Relaxed structures: InAl4N5

In InAl4N5, every N atom was replaced by P or Sb. Each began in the structure of InAl4N5, and the atoms and the lattice relaxed within its symmetry.

InAl4P5 (I-4), relaxed in LDA (Quantum ESPRESSO):
{"group": "I-4", "cell": {"a": 8.7, "c": 5.508}, "sites": [["Al", "8g", 0.0995, 0.3034, 0.5005], ["In", "2a", 0, 0, 0], ["P", "2c", 0, 0.5, 0.25], ["P", "8g", 0.106, 0.7906, 0.7339]]}
